Relaxed structures: MgZnIn4O8

A uniaxial stress strained MgZnIn4O8 along [111]. Positive strain is tensile. The atoms and the rest of the lattice relaxed, so that the only stress is the imposed one.

MgZnIn4O8 (F-43m), relaxed in r2SCAN:
{"group": "F-43m", "cell": {"a": 8.935}, "sites": [["In", "16e", 0.1247, 0.1247, 0.3753], ["Mg", "4d", 0.25, 0.25, 0.75], ["O", "16e", 0.1189, 0.1189, 0.6189], ["O", "16e", 0.131, 0.131, 0.131], ["Zn", "4a", 0, 0, 0]]}

MgZnIn4O8 (F-43m), relaxed in r2SCAN+rVV10:
{"group": "F-43m", "cell": {"a": 8.91}, "sites": [["In", "16e", 0.1247, 0.1247, 0.6247], ["Mg", "4c", 0.25, 0.25, 0.25], ["O", "16e", 0.119, 0.119, 0.381], ["O", "16e", 0.1308, 0.1308, 0.8692], ["Zn", "4a", 0, 0, 0]]}

MgZnIn4O8 (F-43m), -0.75% uniaxial strain along [111], relaxed in r2SCAN:
{"group": "R3m", "cell": {"a": 6.332, "c": 15.36}, "sites": [["In", "3a", 0, 0, 0.3753], ["In", "9b", 0.1671, 0.3343, 0.2082], ["Mg", "3a", 0, 0, 0.7505], ["O", "3a", 0, 0, 0.1309], ["O", "3a", 0, 0, 0.619], ["O", "9b", 0.0162, 0.5081, 0.127], ["O", "9b", 0.1745, 0.349, 0.9563], ["Zn", "3a", 0, 0, 0.9996]]}

MgZnIn4O8 (F-43m), -0.75% uniaxial strain along [111], relaxed in PBEsol:
{"group": "R3m", "cell": {"a": 6.333, "c": 15.363}, "sites": [["In", "3a", 0, 0, 0.3753], ["In", "9b", 0.1672, 0.3344, 0.2082], ["Mg", "3a", 0, 0, 0.7505], ["O", "3a", 0, 0, 0.1306], ["O", "3a", 0, 0, 0.619], ["O", "9b", 0.0162, 0.5081, 0.127], ["O", "9b", 0.1741, 0.3481, 0.9564], ["Zn", "3a", 0, 0, 0.9996]]}

MgZnIn4O8 (F-43m), -0.75% uniaxial strain along [111], relaxed in r2SCAN+rVV10:
{"group": "R3m", "cell": {"a": 6.314, "c": 15.316}, "sites": [["In", "3a", 0, 0, 0.3753], ["In", "9b", 0.1671, 0.3343, 0.2082], ["Mg", "3a", 0, 0, 0.7505], ["O", "3a", 0, 0, 0.1308], ["O", "3a", 0, 0, 0.6192], ["O", "9b", 0.0157, 0.5079, 0.127], ["O", "9b", 0.1743, 0.3486, 0.9564], ["Zn", "3a", 0, 0, 0.9996]]}

MgZnIn4O8 (F-43m), -1.5% uniaxial strain along [111], relaxed in r2SCAN:
{"group": "R3m", "cell": {"a": 6.346, "c": 15.244}, "sites": [["In", "3a", 0, 0, 0.3753], ["In", "9b", 0.1672, 0.3343, 0.2082], ["Mg", "3a", 0, 0, 0.751], ["O", "3a", 0, 0, 0.1309], ["O", "3a", 0, 0, 0.6191], ["O", "9b", 0.0161, 0.508, 0.127], ["O", "9b", 0.1744, 0.3488, 0.9563], ["Zn", "3a", 0, 0, 0.9992]]}

MgZnIn4O8 (F-43m), -1.5% uniaxial strain along [111], relaxed in PBEsol:
{"group": "R3m", "cell": {"a": 6.347, "c": 15.246}, "sites": [["In", "3a", 0, 0, 0.3753], ["In", "9b", 0.1672, 0.3344, 0.2082], ["Mg", "3a", 0, 0, 0.7511], ["O", "3a", 0, 0, 0.1306], ["O", "3a", 0, 0, 0.6191], ["O", "9b", 0.016, 0.508, 0.127], ["O", "9b", 0.1739, 0.3479, 0.9564], ["Zn", "3a", 0, 0, 0.9992]]}

MgZnIn4O8 (F-43m), -1.5% uniaxial strain along [111], relaxed in r2SCAN+rVV10:
{"group": "R3m", "cell": {"a": 6.328, "c": 15.2}, "sites": [["In", "3a", 0, 0, 0.3753], ["In", "9b", 0.1672, 0.3343, 0.2082], ["Mg", "3a", 0, 0, 0.7511], ["O", "3a", 0, 0, 0.1308], ["O", "3a", 0, 0, 0.6192], ["O", "9b", 0.0156, 0.5078, 0.1269], ["O", "9b", 0.1742, 0.3483, 0.9563], ["Zn", "3a", 0, 0, 0.9991]]}

MgZnIn4O8 (F-43m), -2.25% uniaxial strain along [111], relaxed in r2SCAN:
{"group": "R3m", "cell": {"a": 6.36, "c": 15.128}, "sites": [["In", "3a", 0, 0, 0.3752], ["In", "9b", 0.1672, 0.3344, 0.2083], ["Mg", "3a", 0, 0, 0.7516], ["O", "3a", 0, 0, 0.1309], ["O", "3a", 0, 0, 0.6192], ["O", "9b", 0.0159, 0.508, 0.127], ["O", "9b", 0.1743, 0.3486, 0.9562], ["Zn", "3a", 0, 0, 0.9987]]}

MgZnIn4O8 (F-43m), -2.25% uniaxial strain along [111], relaxed in PBEsol:
{"group": "R3m", "cell": {"a": 6.362, "c": 15.13}, "sites": [["In", "3a", 0, 0, 0.3752], ["In", "9b", 0.1672, 0.3345, 0.2083], ["Mg", "3a", 0, 0, 0.7517], ["O", "3a", 0, 0, 0.1307], ["O", "3a", 0, 0, 0.6192], ["O", "9b", 0.0159, 0.508, 0.1269], ["O", "9b", 0.1738, 0.3476, 0.9563], ["Zn", "3a", 0, 0, 0.9987]]}

MgZnIn4O8 (F-43m), -2.25% uniaxial strain along [111], relaxed in r2SCAN+rVV10:
{"group": "R3m", "cell": {"a": 6.342, "c": 15.085}, "sites": [["In", "3a", 0, 0, 0.3752], ["In", "9b", 0.1672, 0.3343, 0.2083], ["Mg", "3a", 0, 0, 0.7517], ["O", "3a", 0, 0, 0.1308], ["O", "3a", 0, 0, 0.6193], ["O", "9b", 0.0155, 0.5077, 0.1269], ["O", "9b", 0.174, 0.3481, 0.9563], ["Zn", "3a", 0, 0, 0.9986]]}

MgZnIn4O8 (F-43m), -2.25% uniaxial strain along [111], other dimensions held, relaxed in r2SCAN:
{"group": "R3m", "cell": {"a": 6.318, "c": 15.128}, "sites": [["In", "3a", 0, 0, 0.3753], ["In", "9b", 0.1672, 0.3343, 0.2082], ["Mg", "3a", 0, 0, 0.7513], ["O", "3a", 0, 0, 0.1307], ["O", "3a", 0, 0, 0.6194], ["O", "9b", 0.0151, 0.5076, 0.1269], ["O", "9b", 0.174, 0.348, 0.9564], ["Zn", "3a", 0, 0, 0.9989]]}

MgZnIn4O8 (F-43m), -2.25% uniaxial strain along [111], other dimensions held, relaxed in PBEsol:
{"group": "R3m", "cell": {"a": 6.319, "c": 15.13}, "sites": [["In", "3a", 0, 0, 0.3753], ["In", "9b", 0.1672, 0.3344, 0.2082], ["Mg", "3a", 0, 0, 0.7514], ["O", "3a", 0, 0, 0.1304], ["O", "3a", 0, 0, 0.6194], ["O", "9b", 0.0151, 0.5076, 0.1268], ["O", "9b", 0.1735, 0.347, 0.9564], ["Zn", "3a", 0, 0, 0.9989]]}

MgZnIn4O8 (F-43m), -2.25% uniaxial strain along [111], other dimensions held, relaxed in r2SCAN+rVV10:
{"group": "R3m", "cell": {"a": 6.3, "c": 15.085}, "sites": [["In", "3a", 0, 0, 0.3753], ["In", "9b", 0.1671, 0.3343, 0.2083], ["Mg", "3a", 0, 0, 0.7513], ["O", "3a", 0, 0, 0.1305], ["O", "3a", 0, 0, 0.6196], ["O", "9b", 0.0147, 0.5073, 0.1268], ["O", "9b", 0.1738, 0.3475, 0.9564], ["Zn", "3a", 0, 0, 0.9989]]}
